Relaxed structures: LiNbO3

Biaxial strain was applied to LiNbO3 in the (010) plane. Positive strain is tensile. The atoms and the rest of the lattice relaxed, so that the only stress is the imposed one.

LiNbO3 (C2/m), unstable to distortion according to a learned potential, relaxed in PBE (Quantum ESPRESSO):
{"group": "C2/m", "cell": {"a": 5.09, "b": 9.76, "c": 5.154, "beta": 99.58}, "sites": [["Li", "4h", 0, 0.3263, 0.5], ["Nb", "4g", 0, 0.1553, 0], ["O", "4i", 0.1882, 0, 0.1961], ["O", "8j", 0.2451, 0.2103, 0.7658]]}

LiNbO3 (C2/m), -0.75% biaxial strain in the (010) plane, relaxed in PBE (Quantum ESPRESSO):
{"group": "C2/m", "cell": {"a": 5.052, "b": 9.788, "c": 5.116, "beta": 99.58}, "sites": [["Li", "4h", 0, 0.3285, 0.5], ["Nb", "4g", 0, 0.1546, 0], ["O", "4i", 0.1908, 0, 0.1975], ["O", "8j", 0.2468, 0.2096, 0.7651]]}

LiNbO3 (C2/m), -1.5% biaxial strain in the (010) plane, relaxed in PBE (Quantum ESPRESSO):
{"group": "C2/m", "cell": {"a": 5.014, "b": 9.816, "c": 5.077, "beta": 99.58}, "sites": [["Li", "4h", 0, 0.3308, 0.5], ["Nb", "4g", 0, 0.154, 0], ["O", "4i", 0.1935, 0, 0.1991], ["O", "8j", 0.2484, 0.2089, 0.7643]]}

LiNbO3 (C2/m), -2.25% biaxial strain in the (010) plane, relaxed in PBE (Quantum ESPRESSO):
{"group": "C2/m", "cell": {"a": 4.976, "b": 9.845, "c": 5.038, "beta": 99.58}, "sites": [["Li", "4h", 0, 0.3332, 0.5], ["Nb", "4g", 0, 0.1534, 0], ["O", "4i", 0.1961, 0, 0.2008], ["O", "8j", 0.25, 0.2083, 0.7635]]}

LiNbO3 (C2/m), -2.25% biaxial strain in the (010) plane, other dimensions held, relaxed in PBE (Quantum ESPRESSO):
{"group": "C2/m", "cell": {"a": 4.976, "b": 9.76, "c": 5.038, "beta": 99.58}, "sites": [["Li", "4h", 0, 0.3343, 0.5], ["Nb", "4g", 0, 0.154, 0], ["O", "4i", 0.1964, 0, 0.2019], ["O", "8j", 0.2483, 0.2927, 0.2367]]}
